Trigonal Na2VOF5 from first principles

The starting structure is that of Li2VOF5 (P31), with Li replaced by Na.

VASP relaxed the atoms and the lattice in PBE+U, with PBE PAW potentials (O, F, Na_pv, V_pv), a 520 eV cutoff, Gaussian smearing of 0.05 eV, U = 3.25 eV on V d and 5×5×2 k-points along the computed cell's own vectors. r2SCAN was run once at that geometry, with no U, from the same starting spins. The spins are collinear and spin–orbit coupling is left out, so no moment has an orbital part. An atom's moment is the part within a sphere round it, so the atoms' moments needn't add up to the cell's.

Computing times, on virtual CPUs of a shared server
Method | k-points | Work | Runs | Total CPU time
PBE+U (VASP) | 5×5×2 | 1 cell of 27 atoms, relaxed | 3 | 3.8 h
r2SCAN (VASP) | 5×5×2 | 1 cell of 27 atoms, fixed geometry | 1 | 1.9 h
A total includes any relaxation, mostly from another method's geometry, and further runs for band edges, spin states, other properties or references, whose cells and meshes can differ.

The PBE+U formation energy is against the pure elements, each relaxed by the same method but with no U on V. It includes the fitted corrections of Wang et al. (2021) that the Materials Project uses: −0.687 eV for each O, −0.462 eV for each F and −1.700 eV for each V. In a test on known compounds, such values lay typically 0.05 eV per atom from measured enthalpies, and over 0.18 in one case of ten. It doesn't show whether the crystal is stable against other compounds.

The crystal is trigonal, P31 (No. 144), with a = 5.457 Å, c = 14.016 Å. These and the sites are of the conventional cell, and the computed one has 27 atoms.

Element | Site | Position | Spin moment in PBE+U (μB) | Spin moment in r2SCAN (μB)
O | 3a | 0.0737, 0.4076, 0.0726 | 0.00 | 0.00
F | 3a | 0.3229, 0.3867, 0.2544 | 0.00 | 0.00
F | 3a | 0.0534, 0.6558, 0.5882 | 0.00 | 0.00
F | 3a | 0.0451, 0.6675, 0.2563 | 0.00 | 0.00
F | 3a | 0.0370, 0.3823, 0.4065 | 0.00 | 0.00
F | 3a | 0.0501, 0.3726, 0.7411 | 0.00 | 0.00
Na | 3a | 0.6695, 0.3393, 0.1713 | 0.00 | 0.00
Na | 3a | 0.0059, 0.0062, 0.5042 | 0.00 | 0.00
V | 3a | 0.3202, 0.6540, 0.0056 | 0.00 | 0.00

Net spin moment of the 27-atom cell: PBE+U gives 0.00 μB, r2SCAN gives 0.00 μB
Formation energy: PBE+U gives −2.903 eV/atom
Volume: PBE+U gives 13.39 Å³ per atom

In PBE+U the state given has no atom with a moment of 0.1 μB or more, and a gap at the computed k-points. Its spins started with sizes of 3 μB on V. The crystal was first relaxed from a start with parallel spins, and one other pattern of signs was then tried at that geometry. That ended with much the same moments as the first. An order that wasn't tried may lie lower. The relaxation kept the symmetry of the atoms and their starting spins. Any distortions of under 0.02 Å were then averaged out.